Relaxed structures: Co

The outermost plane of Co on both faces of a (001) film of Co was replaced by Cu or Ru. The film has 5 atoms in its cell. They relaxed, at the in-plane lattice that an earlier step gave it.

A (001) film of Co, about 9 Å thick, spin-polarized, relaxed in PBEsol (VASP) (doubtful):
5
Lattice="2.4577 0 0 0 2.4577 0 0 0 19.9242" pbc="T T F"
Co 1.229 1.229 6.561
Co 0 0 8.222
Co 1.229 1.229 9.962
Co 0 0 11.702
Co 1.229 1.229 13.364

A (001) film of Co, about 9 Å thick, with Cu for the outermost Co, spin-polarized, relaxed in PBEsol (VASP):
5
Lattice="2.4577 0 0 0 2.4577 0 0 0 19.867" pbc="T T F"
Cu 1.229 1.229 6.454
Co 0 0 8.228
Co 1.229 1.229 9.934
Co 0 0 11.64
Cu 1.229 1.229 13.413

A (001) film of Co, about 9 Å thick, with Ru for the outermost Co, spin-polarized, relaxed in PBEsol (VASP):
5
Lattice="2.4577 0 0 0 2.4577 0 0 0 19.867" pbc="T T F"
Ru 1.229 1.229 6.372
Co 0 0 8.219
Co 1.229 1.229 9.934
Co 0 0 11.648
Ru 1.229 1.229 13.495
